Hexagonal CoTiAl6 from first principles

This crystal was modelled from IrCuAl6 (P-6m2; itself made from IrAl3 by substitution) by replacing Ir by Co, then replacing Cu by Ti.

VASP relaxed the cell in r2SCAN, with PBE PAW potentials (Al, Ti_sv, Co), a 500 eV cutoff, Gaussian smearing of 0.1 eV. A copy was also relaxed with the machine-learned potential MACE-MPA-0.

Computing times, on virtual CPUs of a shared Intel Xeon server
Method | k-points | One run
r2SCAN (VASP) | 11×11×5 | not given
r2SCAN (GPAW) | 11×11×5 | 72 s on 8 CPUs
SCAN (VASP) | 11×11×5 | not given
MACE-MPA-0 | n/a | under 1 s on 1 CPU
One run is the wall time to compute the 8-atom cell from scratch, at fixed geometry with those k-points, plus any analysis of its bands, orbitals and charges, which differs between methods.

A machine-learned potential finds that this structure, once disturbed, distorts and gains at least 70 meV per atom. The properties listed below are for a state with no moment on Co. The density of states is a broadened average over interpolated bands, and can be 20% or more from the value at the Fermi level itself.

The crystal is hexagonal (P-6m2). Its primitive cell in extended XYZ format, in Å:
8
Lattice="4.2134 0 0 -2.1067 3.6489 0 0 0 8.1014" pbc="T T T"
Al 2.107 1.216 0
Al 2.107 1.216 4.051
Al 0 0 2.515
Al 0 2.433 6.787
Al 0 2.433 1.315
Al 0 0 5.587
Ti 0 2.433 4.051
Co 0 0 0

Property | r2SCAN | MACE-MPA-0
Formation energy (eV/atom) | −0.161 | −0.200
Volume per atom (Å³) | 15.57 | 15.49
Bulk modulus (GPa) | n/a | 119
Density of states at E_F (states/eV per atom) | 0.40 | n/a

It has no band gap in r2SCAN, and the states at the Fermi level are mainly Ti d and Co d. The force field EAM disagrees on the volume per atom, giving 18.20 Å³.

At 0 K, MACE-MPA-0 finds it unstable, with imaginary vibration at the zone centre (down to 74i cm⁻¹).